Orthorhombic Sc2ZrCoCu2Al3 from first principles

The starting structure is a calculated one from the Open Quantum Materials Database.

How was it computed?
Our DFT code relaxed the cell in r2SCAN, with our DFT code's soft PAW datasets, plane waves to 500 eV, Gaussian smearing of 0.1 eV. A copy was also relaxed with the hybrid HSE06 (our DFT code), PBEsol (our DFT code) and the hybrid HISS+SOC (our DFT code).

Computing times, on virtual CPUs of a shared AMD EPYC server
Method | k-points | One run
r2SCAN (our DFT code) | 8×5×5 | 81 s on 1 CPU
r2SCAN (GPAW) | 8×5×5 | not given
PBEsol (our DFT code) | 8×5×5 | 51 s on 1 CPU
r2SCAN+rVV10 (our DFT code) | 8×5×5 | 53 s on 1 CPU
HSE06 (our DFT code) | 8×5×5 | 2.2 min on 4 CPUs
HISS+SOC (our DFT code) | 8×5×5 | 5.9 min on 16 CPUs
One run is the wall time to compute the 9-atom cell from scratch, at fixed geometry with those k-points, plus any analysis of its bands, orbitals and charges, which differs between methods.

The properties listed below are for a state with no moment on Co. HSE06 tends to make a metal's bands too wide and its moments too large, so a GGA is often nearer to measurement. HISS+SOC tends to make a metal's bands too wide and its moments too large, so a GGA is often nearer to measurement. HISS is a doubly range-separated hybrid on PBE, with exact exchange only at middle range. The density of states is a broadened average over interpolated bands, and can be 20% or more from the value at the Fermi level itself.

What does the calculation predict?
Property | Method and value
Formation energy (eV/atom) | r2SCAN gives −0.486, HSE06 gives −0.433, PBEsol gives −0.485
Volume per atom (Å³) | r2SCAN gives 16.28, HSE06 gives 16.41, PBEsol gives 15.99, HISS+SOC gives 16.36
Density of states within 0.4 eV of E_F (states/eV per atom) | r2SCAN gives 0.79, HSE06 gives 0.59, PBEsol gives 0.87, HISS+SOC gives 0.52

It has no band gap in r2SCAN. It has none in HSE06 or HISS+SOC either.

What is known of its stability?
At 0 K, the machine-learned potential PET-OMat-S finds no imaginary vibration in a supercell of 72 atoms.

Where are the atoms?
{"space_group": "Amm2 (No. 38)", "abc_angstrom": [3.966, 11.396, 6.485], "angles": [90, 90, 90], "sites": [["Al", "2b", 0.5, 0, 0.037], ["Al", "4e", 0.5, 0.3811, 0.1784], ["Sc", "4d", 0, 0.2965, 0.4997], ["Co", "2a", 0, 0, 0.7979], ["Cu", "4e", 0.5, 0.167, 0.2981], ["Zr", "2a", 0, 0, 0.3925]]}